Relaxed structures: Sc3In2Se6

The outermost plane of In on both faces of a (010) film of Sc3In2Se6 was replaced by Al, Ga or Bi. The film has 22 atoms in its cell. They relaxed, at the in-plane lattice that an earlier step gave it.

A (010) film of Sc3In2Se6, about 12 Å thick (on the ordered crystal's own axes), relaxed in PBEsol:
22
Lattice="7.429 0 0 -2.0017 6.3504 0 0 0 22.636" pbc="T T F"
In 2.714 3.175 6.329
Se 5.488 1.535 6.389
Se -0.06 4.816 6.389
Sc 0 0 6.87
Sc -1.001 3.175 8.134
Se 1.155 1.612 8.526
Se 4.273 4.739 8.526
Sc 0 0 10.427
Se 5.258 1.666 10.372
Se 0.169 4.685 10.372
In 2.714 3.175 10.489
In 3.714 0 12.147
Sc -1.001 3.175 12.209
Se 1.17 1.51 12.264
Se 4.257 4.841 12.264
Se 5.274 1.563 14.11
Se 0.154 4.787 14.11
Sc 0 0 14.502
Sc -1.001 3.175 15.766
Se 0.941 1.641 16.247
Se 4.487 4.71 16.247
In 3.714 0 16.307

A (010) film of Sc3In2Se6, about 12 Å thick (on the ordered crystal's own axes), relaxed in r2SCAN:
22
Lattice="7.429 0 0 -2.0017 6.3504 0 0 0 22.636" pbc="T T F"
In 2.714 3.175 6.126
Se 5.49 1.525 6.272
Se -0.062 4.825 6.272
Sc 0 0 6.794
Sc -1.001 3.175 8.031
Se 1.165 1.62 8.461
Se 4.262 4.73 8.461
Sc 0 0 10.39
Se 5.245 1.666 10.379
In 2.714 3.175 10.445
Se 0.183 4.684 10.379
In 3.714 0 12.191
Sc -1.001 3.175 12.246
Se 1.183 1.509 12.257
Se 4.244 4.841 12.257
Se 5.263 1.555 14.175
Se 0.164 4.796 14.175
Sc 0 0 14.605
Sc -1.001 3.175 15.842
Se 0.939 1.65 16.364
Se 4.489 4.7 16.364
In 3.714 0 16.51

A (010) film of Sc3In2Se6, about 12 Å thick (on the ordered crystal's own axes), with Al for the outermost In, relaxed in PBEsol:
22
Lattice="7.429 0 0 -2.0017 6.3504 0 0 0 22.9783" pbc="T T F"
Se 5.396 1.532 6.655
Se 0.031 4.818 6.655
Al 2.714 3.175 6.889
Sc 0 0 6.983
Sc -1.001 3.175 8.337
Se 1.171 1.619 8.63
Se 4.256 4.731 8.63
Se 5.288 1.668 10.542
Se 0.139 4.683 10.542
Sc 0 0 10.599
In 2.714 3.175 10.688
In 3.714 0 12.29
Se 1.14 1.507 12.436
Sc -1.001 3.175 12.379
Se 4.287 4.843 12.436
Se 5.257 1.556 14.349
Se 0.17 4.795 14.349
Sc 0 0 14.642
Sc -1.001 3.175 15.995
Al 3.714 0 16.089
Se 1.032 1.643 16.323
Se 4.396 4.707 16.323

A (010) film of Sc3In2Se6, about 12 Å thick (on the ordered crystal's own axes), with Al for the outermost In, relaxed in r2SCAN:
22
Lattice="7.429 0 0 -2.0017 6.3504 0 0 0 22.9783" pbc="T T F"
Se 5.425 1.529 6.519
Se 0.002 4.821 6.519
Al 2.714 3.175 6.627
Sc 0 0 6.916
Sc -1.001 3.175 8.227
Se 1.182 1.625 8.587
Se 4.245 4.725 8.587
Sc 0 0 10.556
Se 5.26 1.667 10.556
In 2.714 3.175 10.63
Se 0.167 4.684 10.556
In 3.714 0 12.349
Se 1.168 1.508 12.423
Sc -1.001 3.175 12.423
Se 4.26 4.842 12.423
Se 5.246 1.55 14.391
Se 0.181 4.8 14.391
Sc 0 0 14.751
Sc -1.001 3.175 16.062
Al 3.714 0 16.351
Se 1.003 1.646 16.459
Se 4.425 4.704 16.459

A (010) film of Sc3In2Se6, about 12 Å thick (on the ordered crystal's own axes), with Ga for the outermost In, relaxed in PBEsol:
22
Lattice="7.429 0 0 -2.0017 6.3504 0 0 0 22.9783" pbc="T T F"
Se 5.45 1.531 6.596
Se -0.023 4.819 6.596
Ga 2.714 3.175 6.76
Sc 0 0 7.016
Sc -1.001 3.175 8.3
Se 1.161 1.61 8.678
Se 4.266 4.741 8.678
Sc 0 0 10.589
Se 5.261 1.666 10.551
Se 0.166 4.684 10.551
In 2.714 3.175 10.668
In 3.714 0 12.311
Se 1.167 1.509 12.427
Sc -1.001 3.175 12.389
Se 4.261 4.841 12.427
Se 5.267 1.565 14.3
Se 0.16 4.785 14.3
Sc 0 0 14.678
Sc -1.001 3.175 15.963
Ga 3.714 0 16.218
Se 0.978 1.644 16.382
Se 4.449 4.706 16.382

A (010) film of Sc3In2Se6, about 12 Å thick (on the ordered crystal's own axes), with Ga for the outermost In, relaxed in r2SCAN:
22
Lattice="7.429 0 0 -2.0017 6.3504 0 0 0 22.9783" pbc="T T F"
Se 5.456 1.523 6.471
Se -0.029 4.827 6.471
Ga 2.714 3.175 6.58
Sc 0 0 6.935
Sc -1.001 3.175 8.19
Se 1.17 1.619 8.614
Se 4.257 4.731 8.614
Sc 0 0 10.553
Se 5.248 1.667 10.558
In 2.714 3.175 10.627
Se 0.179 4.684 10.558
In 3.714 0 12.351
Se 1.18 1.508 12.421
Sc -1.001 3.175 12.425
Se 4.247 4.842 12.421
Se 5.258 1.556 14.365
Se 0.169 4.794 14.365
Sc 0 0 14.788
Sc -1.001 3.175 16.043
Ga 3.714 0 16.398
Se 0.972 1.652 16.508
Se 4.455 4.698 16.508

A (010) film of Sc3In2Se6, about 12 Å thick (on the ordered crystal's own axes), with Bi for the outermost In, relaxed in PBEsol:
22
Lattice="7.429 0 0 -2.0017 6.3504 0 0 0 22.9783" pbc="T T F"
Se 5.322 1.558 6.569
Se 0.105 4.792 6.569
Sc 0 0 6.857
Bi 2.714 3.175 6.903
Sc -1.001 3.175 8.332
Se 1.151 1.517 8.558
Se 4.277 4.833 8.558
Se 5.38 1.674 10.426
Se 0.047 4.676 10.426
Sc 0 0 10.688
In 2.714 3.175 10.731
In 3.714 0 12.248
Sc -1.001 3.175 12.291
Se 1.048 1.501 12.552
Se 4.379 4.849 12.552
Se 5.277 1.658 14.42
Se 0.15 4.692 14.42
Sc 0 0 14.646
Bi 3.714 0 16.076
Sc -1.001 3.175 16.121
Se 1.106 1.617 16.409
Se 4.321 4.733 16.409

A (010) film of Sc3In2Se6, about 12 Å thick (on the ordered crystal's own axes), with Bi for the outermost In, relaxed in r2SCAN:
22
Lattice="7.429 0 0 -2.0017 6.3504 0 0 0 22.9783" pbc="T T F"
Se 5.327 1.567 6.45
Se 0.1 4.783 6.45
Sc 0 0 6.762
Bi 2.714 3.175 6.777
Sc -1.001 3.175 8.256
Se 1.158 1.518 8.47
Se 4.269 4.832 8.47
Se 5.389 1.676 10.405
Se 0.038 4.674 10.405
Sc 0 0 10.673
In 2.714 3.175 10.705
In 3.714 0 12.273
Sc -1.001 3.175 12.306
Se 1.039 1.499 12.574
Se 4.388 4.852 12.574
Se 5.27 1.657 14.508
Se 0.157 4.693 14.508
Sc 0 0 14.722
Bi 3.714 0 16.201
Sc -1.001 3.175 16.217
Se 1.101 1.608 16.528
Se 4.326 4.742 16.528
